Mg2ZnSe2Te (P3m1)

This crystal was modelled from Cd2HgSe2Te (P3m1; itself made from CdSe by substitution) by replacing Hg by Zn, then replacing Cd by Mg.

How was it computed?
The geometry is from HSE06 (VASP, 450 eV cutoff) under symmetry constraints. Values from r2SCAN (VASP) and the machine-learned potential MACE-MPA-0+D3(BJ) follow a separate relaxation.

Computing times, on virtual CPUs of a shared Intel Xeon server
Method | k-points | One run
HSE06 (VASP) | 4×4×2 | not given
r2SCAN (VASP) | 7×7×3 | not given
TASK (GPAW) | 7×7×3 | 56 s on 2 CPUs
MS1 (VASP) | 7×7×3 | not given
TPSSh (VASP) | 4×4×2 | not given
MACE-MPA-0+D3(BJ) | n/a | under 1 s on 1 CPU
One run is the wall time to compute the 6-atom cell from scratch, at fixed geometry with those k-points, plus any analysis of its bands, orbitals and charges, which differs between methods. Semilocal runs correct the energies, forces and stresses of HSE06 (VASP) for a coarse k-mesh, and a single run's time leaves them out.

Spin-orbit coupling is left out of the properties listed below, though the crystal holds Te. The HSE06 k-mesh is coarse, which can put its gap about 0.05 eV off.

Where are the atoms?
data_Mg2ZnSe2Te
_symmetry_space_group_name_H-M 'P3m1'
_symmetry_Int_Tables_number 156
_cell_length_a 4.262
_cell_length_b 4.262
_cell_length_c 10.404
_cell_angle_alpha 90
_cell_angle_beta 90
_cell_angle_gamma 120
loop_
_atom_site_label
_atom_site_fract_x
_atom_site_fract_y
_atom_site_fract_z
Se1 0.6667 0.3333 0.09
Se2 0.3333 0.6667 0.4143
Mg1 0 0 0.0124
Mg2 0.6667 0.3333 0.3383
Te1 0 0 0.7429
Zn1 0.3333 0.6667 0.6521

What does the calculation predict?
Method | Band gap (eV) | Formation energy (eV/atom) | Volume per atom (Å³) | Bulk modulus (GPa)
HSE06 | 2.39 | −1.131 | 27.28 | n/a
r2SCAN | 2.12 | −1.150 | 27.11 | n/a
MACE-MPA-0+D3(BJ) | n/a | −0.947 | 26.98 | 51

In HSE06 the gap is direct; the valence edge is mainly Te p; the conduction edge is mainly Se s, Mg s and Te s. TASK in the program GPAW disagrees on the band gap, giving 3.36 eV. PBEsol in the program GPAW disagrees on the band gap, giving 1.50 eV.

What is known of its stability?
At 0 K, PBEsol in the program GPAW finds no imaginary vibration at the zone centre.